W2Mo4AlGa (P1)

This crystal was modelled from WMo2Al (P42/mmc) by replacing 50% of the Al by Ga in an ordered pattern, then rearranging the Ga and Al atoms into a pattern of space group P1.

Method
r2SCAN: meta-GGA DFT (our DFT code), gave the structure
HSE06: hybrid DFT (our DFT code), at the r2SCAN geometry

Computing times, on virtual CPUs of a shared AMD EPYC server
Method | k-points | One run
r2SCAN (our DFT code) | 5×5×4 | 6.1 min on 4 CPUs
r2SCAN (VASP) | 5×5×4 | not given
r2SCAN+SOC (our DFT code) | 5×5×4 | 9.6 min on 8 CPUs
HSE06 (our DFT code) | 5×5×4 | 5 min on 12 CPUs
One run is the wall time to compute the 24-atom cell from scratch, at fixed geometry with those k-points, plus any analysis of its bands, orbitals and charges, which differs between methods.

HSE06 tends to make a metal's bands too wide and its moments too large, so a GGA is often nearer to measurement. The density of states is a broadened average over interpolated bands, and can be 20% or more from the value at the Fermi level itself. The k-mesh alone can make changes of about 3% in the density of states, so its trend here is hardly resolved.

Structure
The crystal is triclinic (P1). Its primitive cell in POSCAR format:
W2Mo4AlGa
1.0
4.9335 -4.9323 0
0 4.9323 4.9921
-4.9313 -4.9301 4.9899
Ga Al Mo W
3 3 12 6
Direct
0.8335 0.1667 0.8343
0.1664 0.8332 0.1656
0.8333 0.1668 0.3335
0.5001 0.5001 0.5
0.4999 0.5 0.0009
0.1667 0.8332 0.6657
0.1667 0.5833 0.9161
0.4996 0.25 0.2504
0.8333 0.9165 0.5838
0.5004 0.7497 0.7501
0.8332 0.4171 0.0834
0.1668 0.0833 0.4162
0.2508 0.2504 0.7502
0.5829 0.9161 0.0837
0.9167 0.5832 0.4164
0.0835 0.4168 0.5835
0.4164 0.0835 0.9159
0.7497 0.75 0.2503
0.0835 0.1666 0.0837
0.4168 0.8338 0.4159
0.7496 0.4998 0.7504
0.2498 0.5 0.2503
0.5837 0.1667 0.5837
0.9166 0.8331 0.9159

Stability
At 0 K, the machine-learned potential SevenNet-0 finds no imaginary vibration at the zone centre.

Properties
Method | Formation energy (eV/atom) | Volume per atom (Å³) | Density of states within 0.4 eV of E_F (states/eV per atom)
r2SCAN | −0.159 | 15.18 | 0.42
HSE06 | n/a | n/a | 0.36

It has no band gap in r2SCAN, and the states at the Fermi level are mainly Mo d and W d. It has none in HSE06 either.